Relaxed structures: Cs3Au2I

In Cs3Au2I, one I atom in 4 was replaced by S or Cl. All runs used one cell of 24 atoms, in which the atoms and the lattice relaxed.

Cs3Au2I (P4/mmm), relaxed in PBEsol (GPAW):
{"group": "P4/mmm", "cell": {"a": 4.318, "c": 12.78}, "sites": [["Au", "2h", 0.5, 0.5, 0.154], ["Cs", "1a", 0, 0, 0], ["Cs", "2g", 0, 0, 0.3196], ["I", "1d", 0.5, 0.5, 0.5]]}

S substituting for I in Cs3Au2I (P4/mmm), 1 in 4, spin-polarized, relaxed in r2SCAN (VASP):
{"group": "I4/mmm", "cell": {"a": 8.718, "c": 26.243}, "sites": [["Au", "4e", 0, 0, 0.17], ["Au", "4e", 0, 0, 0.3265], ["Au", "8g", 0, 0.5, 0.1709], ["Cs", "8f", 0.25, 0.25, 0.25], ["Cs", "16m", 0.2425, 0.2425, 0.4127], ["I", "2a", 0, 0, 0], ["I", "4c", 0, 0.5, 0], ["S", "2b", 0, 0, 0.5]]}

S substituting for I in Cs3Au2I (P4/mmm), 1 in 4, spin-polarized, relaxed in PBEsol (GPAW):
{"group": "I4/mmm", "cell": {"a": 8.536, "c": 25.508}, "sites": [["Au", "4e", 0, 0, 0.1718], ["Au", "4e", 0, 0, 0.3245], ["Au", "8g", 0, 0.5, 0.172], ["Cs", "8f", 0.25, 0.25, 0.25], ["Cs", "16m", 0.2418, 0.2418, 0.4125], ["I", "2a", 0, 0, 0], ["I", "4c", 0, 0.5, 0], ["S", "2b", 0, 0, 0.5]]}

Cl substituting for I in Cs3Au2I (P4/mmm), 1 in 4, relaxed in r2SCAN (VASP):
{"group": "I4/mmm", "cell": {"a": 8.747, "c": 26.095}, "sites": [["Au", "4e", 0, 0, 0.1694], ["Au", "4e", 0, 0, 0.3279], ["Au", "8g", 0, 0.5, 0.1703], ["Cl", "2b", 0, 0, 0.5], ["Cs", "8f", 0.25, 0.25, 0.25], ["Cs", "16m", 0.2431, 0.2431, 0.4126], ["I", "2a", 0, 0, 0], ["I", "4c", 0, 0.5, 0]]}

Cl substituting for I in Cs3Au2I (P4/mmm), 1 in 4, relaxed in PBEsol (GPAW):
{"group": "I4/mmm", "cell": {"a": 8.559, "c": 25.431}, "sites": [["Au", "4e", 0, 0, 0.1701], ["Au", "4e", 0, 0, 0.3265], ["Au", "8g", 0, 0.5, 0.171], ["Cl", "2b", 0, 0, 0.5], ["Cs", "8f", 0.25, 0.25, 0.25], ["Cs", "16m", 0.2431, 0.2431, 0.4122], ["I", "2a", 0, 0, 0], ["I", "4c", 0, 0.5, 0]]}
